Trigonal NiAgB2F8 from first principles

This crystal was modelled from PdAgB2F8 (P-3m1) by replacing Pd by Ni.

Method
The geometry is from r2SCAN (VASP, 520 eV cutoff) under symmetry constraints. Values from PBEsol (GPAW) and the machine-learned potential SevenNet-l3i5 follow a separate relaxation.

Computing times, on virtual CPUs of a shared Intel Xeon server
Method | k-points | One run
r2SCAN (VASP) | 7×7×4 | not given
PBEsol (GPAW) | 7×7×4 | 2.3 min on 4 CPUs
SevenNet-l3i5 | n/a | under 1 s on 1 CPU
PBEsol+DMFT (w2dynamics) | 8×8×6 | not given
One run is the wall time to compute the 12-atom cell from scratch, at fixed geometry with those k-points, plus any analysis of its bands, orbitals and charges, which differs between methods. DMFT's k-points and times are for primitive cells, which can have fewer atoms, and one run covers its bands and all the iterations of its loop.

A machine-learned potential finds that this structure, once disturbed, distorts and gains at least 15 meV per atom. r2SCAN tends to overstate a metal's moments. r2SCAN often misses the gap of magnetic compounds like this one. The spins were started parallel, and another order may lie lower.

Structure
The crystal is trigonal (P-3m1). Its primitive cell in extended XYZ format, in Å:
12
Lattice="5.1354 0 0 -2.5677 4.4474 0 0 0 7.0016" pbc="T T T"
B 0 2.965 1.628
B 2.568 1.482 5.373
F 0 2.965 0.244
F 2.568 1.482 6.758
F -1.152 3.63 2.115
F 3.72 0.817 4.886
F 0 1.635 2.115
F 2.568 2.813 4.886
F 1.152 3.63 2.115
F 1.416 0.817 4.886
Ni 0 0 3.501
Ag 0 0 0

Properties
Property | r2SCAN | PBEsol | SevenNet-l3i5
Formation energy (eV/atom) | −2.360 | −2.104 | n/a
Spin moment per atom (μB) | 0.11 | 0.09 | n/a
Volume per atom (Å³) | 13.33 | 13.23 | 14.54
Bulk modulus (GPa) | n/a | n/a | 16

It has no band gap in r2SCAN, and the states at the Fermi level are mainly Ni d. mBEEF in the program VASP has no result, as it relaxes the crystal to another structure. The hybrid HSE06 in the program VASP has no result, as it failed a test of convergence. Dynamical mean-field theory (PBEsol+DMFT in w2dynamics; U = 8.9 eV and J = 0.93 eV on Ni d; a static U of 12 eV on F p) describes the paramagnet at 600 K. Such results depend on U and J, and a gap is typically 0.6 eV off. The paramagnet is an insulator, whose states are 98% Ni d just below the gap and 0% just above. It has a gap of about 3.0 eV and unscreened d moments of up to 1.0 μB.

Stability
At 0 K, SevenNet-l3i5 finds it unstable, with imaginary vibration at the zone centre (down to 26i cm⁻¹).